Relaxed structures: BaPbTi2O6

In BaPbTi2O6, one Pb atom in 4 was replaced by Cu or Sb. All runs used one cell of 40 atoms, in which the atoms and the lattice relaxed.

Cu substituting for Pb in BaPbTi2O6 (I4mm), 1 in 4, spin-polarized, relaxed in PBEsol (VASP):
{"group": "I4mm", "cell": {"a": 7.804, "c": 17.041}, "sites": [["Ba", "2a", 0, 0, 0.2716], ["Ba", "2a", 0, 0, 0.7658], ["Ba", "4b", 0, 0.5, 0.0125], ["Cu", "2a", 0, 0, 0.0954], ["O", "8c", 0.2412, 0.2412, 0.4992], ["O", "8c", 0.2496, 0.2496, 0.2457], ["O", "8d", 0, 0.2426, 0.122], ["O", "8d", 0, 0.2473, 0.6264], ["O", "8d", 0, 0.2557, 0.3761], ["O", "8d", 0, 0.256, 0.8768], ["Pb", "2a", 0, 0, 0.5241], ["Pb", "4b", 0, 0.5, 0.2825], ["Ti", "8c", 0.2469, 0.2469, 0.6413], ["Ti", "8c", 0.2484, 0.2484, 0.8959]]}

Sb substituting for Pb in BaPbTi2O6 (I4mm), 1 in 4, spin-polarized, relaxed in PBEsol (VASP):
{"group": "I4mm", "cell": {"a": 7.876, "c": 16.467}, "sites": [["Ba", "2a", 0, 0, 0.2662], ["Ba", "2a", 0, 0, 0.7664], ["Ba", "4b", 0, 0.5, 0.0124], ["O", "8c", 0.2429, 0.2429, 0.5026], ["O", "8c", 0.2486, 0.2486, 0.2515], ["O", "8d", 0, 0.2305, 0.1209], ["O", "8d", 0, 0.2496, 0.6301], ["O", "8d", 0, 0.2541, 0.3784], ["O", "8d", 0, 0.2568, 0.8785], ["Pb", "2a", 0, 0, 0.5187], ["Pb", "4b", 0, 0.5, 0.2809], ["Sb", "2a", 0, 0, 0.0529], ["Ti", "8c", 0.2439, 0.2439, 0.6421], ["Ti", "8c", 0.2492, 0.2492, 0.8933]]}
